Relaxed structures: W3MoS4Se4

A uniaxial stress strained W3MoS4Se4 along [010]. Positive strain is tensile. Indices refer to the conventional cell of the ordered crystal (Pm). The atoms and the rest of the lattice relaxed, so that the only stress is the imposed one.

W3MoS4Se4 (Pm), -1.5% uniaxial strain along [010], relaxed in PBE+D3(BJ) (VASP):
{"group": "Pm", "cell": {"a": 5.579, "b": 3.167, "c": 12.522, "beta": 90.05}, "sites": [["Mo", "1b", 0.3322, 0.5, 0.7574], ["S", "1a", 0.1648, 0, 0.8804], ["S", "1a", 0.8347, 0, 0.1244], ["S", "1b", 0.3351, 0.5, 0.3706], ["S", "1b", 0.6667, 0.5, 0.8806], ["Se", "1a", 0.1668, 0, 0.6195], ["Se", "1a", 0.8344, 0, 0.386], ["Se", "1b", 0.3338, 0.5, 0.1088], ["Se", "1b", 0.6637, 0.5, 0.62], ["W", "1a", 0.1668, 0, 0.2476], ["W", "1a", 0.8344, 0, 0.7574], ["W", "1b", 0.6666, 0.5, 0.2474]]}

W3MoS4Se4 (Pm), -0.75% uniaxial strain along [010], relaxed in PBE+D3(BJ) (VASP):
{"group": "Pm", "cell": {"a": 5.571, "b": 3.192, "c": 12.508, "beta": 90.05}, "sites": [["Mo", "1b", 0.3324, 0.5, 0.7574], ["S", "1a", 0.1655, 0, 0.8803], ["S", "1a", 0.834, 0, 0.1245], ["S", "1b", 0.3344, 0.5, 0.3705], ["S", "1b", 0.6675, 0.5, 0.8805], ["Se", "1a", 0.1675, 0, 0.6196], ["Se", "1a", 0.8337, 0, 0.3859], ["Se", "1b", 0.3331, 0.5, 0.1089], ["Se", "1b", 0.6644, 0.5, 0.6201], ["W", "1a", 0.1667, 0, 0.2476], ["W", "1a", 0.8345, 0, 0.7574], ["W", "1b", 0.6664, 0.5, 0.2474]]}

W3MoS4Se4 (Pm), +0.75% uniaxial strain along [010], relaxed in PBE+D3(BJ) (VASP):
{"group": "Pm", "cell": {"a": 5.555, "b": 3.24, "c": 12.481, "beta": 90.05}, "sites": [["Mo", "1b", 0.3328, 0.5, 0.7574], ["S", "1a", 0.167, 0, 0.88], ["S", "1a", 0.8325, 0, 0.1249], ["S", "1b", 0.333, 0.5, 0.3701], ["S", "1b", 0.669, 0.5, 0.8802], ["Se", "1a", 0.1688, 0, 0.6199], ["Se", "1a", 0.8321, 0, 0.3856], ["Se", "1b", 0.3315, 0.5, 0.1091], ["Se", "1b", 0.666, 0.5, 0.6204], ["W", "1a", 0.1664, 0, 0.2476], ["W", "1a", 0.8348, 0, 0.7574], ["W", "1b", 0.6661, 0.5, 0.2474]]}

W3MoS4Se4 (Pm), +1.5% uniaxial strain along [010], relaxed in PBE+D3(BJ) (VASP):
{"group": "Pm", "cell": {"a": 5.547, "b": 3.264, "c": 12.467, "beta": 90.05}, "sites": [["Mo", "1b", 0.333, 0.5, 0.7574], ["S", "1a", 0.1678, 0, 0.8798], ["S", "1a", 0.8318, 0, 0.1251], ["S", "1b", 0.3322, 0.5, 0.37], ["S", "1b", 0.6699, 0.5, 0.8801], ["Se", "1a", 0.1695, 0, 0.62], ["Se", "1a", 0.8313, 0, 0.3855], ["Se", "1b", 0.3307, 0.5, 0.1092], ["Se", "1b", 0.6668, 0.5, 0.6205], ["W", "1a", 0.1662, 0, 0.2476], ["W", "1a", 0.8349, 0, 0.7574], ["W", "1b", 0.6659, 0.5, 0.2474]]}

W3MoS4Se4 (Pm), +1.5% uniaxial strain along [010], other dimensions held, relaxed in PBE+D3(BJ) (VASP):
{"group": "Pm", "cell": {"a": 5.563, "b": 3.264, "c": 12.494, "beta": 90.05}, "sites": [["Mo", "1b", 0.3329, 0.5, 0.7574], ["S", "1a", 0.1675, 0, 0.8794], ["S", "1a", 0.832, 0, 0.1255], ["S", "1b", 0.3325, 0.5, 0.3696], ["S", "1b", 0.6696, 0.5, 0.8797], ["Se", "1a", 0.1692, 0, 0.6204], ["Se", "1a", 0.8316, 0, 0.3851], ["Se", "1b", 0.3311, 0.5, 0.1096], ["Se", "1b", 0.6666, 0.5, 0.6209], ["W", "1a", 0.1663, 0, 0.2476], ["W", "1a", 0.8349, 0, 0.7574], ["W", "1b", 0.666, 0.5, 0.2474]]}
